Relaxed structures: InBN2

In InBN2, every In atom was replaced by Al or Sc. Each began in the structure of InBN2, and the atoms and the lattice relaxed within its symmetry.

ScBN2 (Pmn21), held on the lattice of InBN2, relaxed in PBEsol (ABINIT):
{"group": "Pmn2_1", "cell": {"a": 2.966, "b": 5.655, "c": 4.679}, "sites": [["B", "2a", 0, 0.3851, 0.4746], ["N", "2a", 0, 0.1208, 0.5333], ["N", "2a", 0, 0.5607, 0.7398], ["Sc", "2a", 0, 0.1487, 0.0123]]}
